Relaxed structures: ZnInGeN3

In ZnInGeN3, every Ge atom was replaced by Si or Sn. Each began in the structure of ZnInGeN3, and the atoms and the lattice relaxed within its symmetry.

ZnInGeN3 (Cc), relaxed in PBEsol (VASP):
{"group": "Cc", "cell": {"a": 9.917, "b": 5.731, "c": 5.322, "beta": 90.08}, "sites": [["Ge", "4a", 0.1707, 0.1635, 0.5127], ["In", "4a", 0.4997, 0.1738, 0.5088], ["N", "4a", 0.0101, 0.3086, 0.6035], ["N", "4a", 0.1737, 0.1385, 0.156], ["N", "4a", 0.3165, 0.3294, 0.6263], ["Zn", "4a", 0.3293, 0.3395, 0.0047]]}

ZnInGeN3 (Cc), relaxed in r2SCAN (VASP):
{"group": "Cc", "cell": {"a": 9.948, "b": 5.748, "c": 5.326, "beta": 90.1}, "sites": [["Ge", "4a", 0.1707, 0.1633, 0.5126], ["In", "4a", 0.4998, 0.174, 0.5091], ["N", "4a", 0.0108, 0.3087, 0.603], ["N", "4a", 0.1733, 0.1374, 0.1565], ["N", "4a", 0.3162, 0.3283, 0.6254], ["Zn", "4a", 0.3292, 0.3395, 0.0054]]}

ZnInSiN3 (Cc), relaxed in HSE06 (VASP):
{"group": "Cc", "cell": {"a": 9.748, "b": 5.637, "c": 5.164, "beta": 90.08}, "sites": [["In", "4a", 0.002, 0.3238, 0.0116], ["N", "4a", 0.0182, 0.3035, 0.5952], ["N", "4a", 0.1719, 0.12, 0.1707], ["N", "4a", 0.3099, 0.3194, 0.6146], ["Si", "4a", 0.1703, 0.1592, 0.5137], ["Zn", "4a", 0.3276, 0.3378, 0.0062]]}

ZnInSnN3 (Cc), relaxed in PBEsol (VASP):
{"group": "Cc", "cell": {"a": 10.303, "b": 5.919, "c": 5.55, "beta": 90.03}, "sites": [["In", "4a", 0.0043, 0.3272, 0.9923], ["N", "4a", 0.0012, 0.3231, 0.3825], ["N", "4a", 0.1716, 0.1562, 0.8606], ["N", "4a", 0.3272, 0.3391, 0.3674], ["Sn", "4a", 0.3295, 0.3263, 0.9898], ["Zn", "4a", 0.1662, 0.1607, 0.4955]]}

ZnInSnN3 (Cc), relaxed in r2SCAN (VASP):
{"group": "Cc", "cell": {"a": 10.336, "b": 5.938, "c": 5.559, "beta": 90.03}, "sites": [["In", "4a", 0.0043, 0.3272, 0.992], ["N", "4a", 0.0003, 0.3233, 0.3826], ["N", "4a", 0.172, 0.1574, 0.8617], ["N", "4a", 0.3278, 0.3404, 0.3665], ["Sn", "4a", 0.3295, 0.3265, 0.9899], ["Zn", "4a", 0.1661, 0.1606, 0.4953]]}

ZnInSiN3 (Cc), held on the lattice of ZnInGeN3, relaxed in HSE06 (VASP):
{"group": "Cc", "cell": {"a": 9.944, "b": 5.744, "c": 5.312, "beta": 90.08}, "sites": [["In", "4a", 0.0023, 0.3249, 0.0094], ["N", "4a", 0.0196, 0.3038, 0.5979], ["N", "4a", 0.1699, 0.119, 0.174], ["N", "4a", 0.3099, 0.316, 0.613], ["Si", "4a", 0.1698, 0.1579, 0.5152], ["Zn", "4a", 0.3284, 0.3399, 0.0024]]}

ZnInSiN3 (Cc), held on the lattice of ZnInGeN3, relaxed in PBEsol (VASP):
{"group": "Cc", "cell": {"a": 9.917, "b": 5.731, "c": 5.322, "beta": 90.08}, "sites": [["In", "4a", 0.002, 0.3248, 0.0088], ["N", "4a", 0.0178, 0.3022, 0.5971], ["N", "4a", 0.1718, 0.1206, 0.173], ["N", "4a", 0.3099, 0.3196, 0.6163], ["Si", "4a", 0.1702, 0.1583, 0.5147], ["Zn", "4a", 0.3283, 0.3399, 0.0021]]}

ZnInSiN3 (Cc), held on the lattice of ZnInGeN3, relaxed in r2SCAN (VASP):
{"group": "Cc", "cell": {"a": 9.948, "b": 5.748, "c": 5.326, "beta": 90.11}, "sites": [["In", "4a", 0.002, 0.3247, 0.0094], ["N", "4a", 0.0189, 0.3021, 0.5966], ["N", "4a", 0.1713, 0.1189, 0.1743], ["N", "4a", 0.3093, 0.318, 0.6146], ["Si", "4a", 0.1701, 0.158, 0.5151], ["Zn", "4a", 0.3283, 0.3401, 0.002]]}
